Crystal record: Ti2FeCoAl8 (I4/mmm)

Ti2FeCoAl8 was modelled from MnFeAl4 (P4/mmm) by replacing 50% of the Fe by Co in an ordered pattern, then replacing Mn by Ti.

How was it computed?
PBEsol: plane-wave DFT (our DFT code), gave the structure
HISS: hybrid DFT (our DFT code), relaxed for itself
r2SCAN+SOC: meta-GGA DFT (VASP), at the PBEsol geometry

Computing times, on virtual CPUs of a shared AMD EPYC server
Method | k-points | One run
PBEsol (our DFT code) | 7×7×7 | 45 s on 1 CPU
r2SCAN (our DFT code) | 7×7×7 | 47 s on 1 CPU
r2SCAN+SOC (VASP) | 7×7×7 | not given
HISS (our DFT code) | 7×7×7 | 2.2 min on 12 CPUs
PBEsol+DMFT (w2dynamics) | 8×8×8 | not given
One run is the wall time to compute the 12-atom cell from scratch, at fixed geometry with those k-points, plus any analysis of its bands, orbitals and charges, which differs between methods. DMFT's k-points and times are for primitive cells, which can have fewer atoms, and one run covers its bands and all the iterations of its loop.

HISS tends to make a metal's bands too wide and its moments too large, so a GGA is often nearer to measurement. HISS is a doubly range-separated hybrid on PBE, with exact exchange only at middle range. Bulk Ti2FeCoAl8 was computed with parallel spins. At its relaxed geometry under PBEsol, one antiparallel start ends within 15 meV per magnetic atom, so the true order is left open.

Where are the atoms?
The crystal is tetragonal (I4/mmm). Its primitive cell in fractional coordinates:
a, b, c = 4.223, 4.223, 9.977 Å; α, β, γ = 102.22°, 102.22°, 90°
Al 0.1823 0.1823 0.3647
Al 0.6823 0.6823 0.3647
Al 0.3177 0.3177 0.6353
Al 0.8177 0.8177 0.6353
Al 0.0916 0.5916 0.1832
Al 0.593 0.093 0.1861
Al 0.4084 0.9084 0.8168
Al 0.907 0.407 0.8139
Ti 0 0 0
Ti 0.5 0.5 0
Co 0.25 0.75 0.5
Fe 0.75 0.25 0.5

What does the calculation predict?
Property | Method and value
Formation energy (eV/atom) | PBEsol gives −0.326
Spin moment per atom (μB) | PBEsol gives 0.07, HISS gives 0.11, r2SCAN+SOC gives 0.08
Volume per atom (Å³) | PBEsol gives 14.15, HISS gives 14.40
Bulk modulus (GPa) | PBEsol gives 123

It has no band gap in PBEsol. It has none in HISS either. Dynamical mean-field theory (PBEsol+DMFT in w2dynamics; U = 7.3 eV and J = 0.88 eV on Co d; U = 6.6 eV and J = 0.82 eV on Fe d; U = 3.7 eV and J = 0.57 eV on Ti d) describes the paramagnet at 600 K. Such results depend on U and J. The paramagnet is a Fermi liquid. It has a mass enhancement of 1.5 and no large unscreened d moment.

What is known of its stability?
At 0 K, PBEsol finds no imaginary vibration at the zone centre.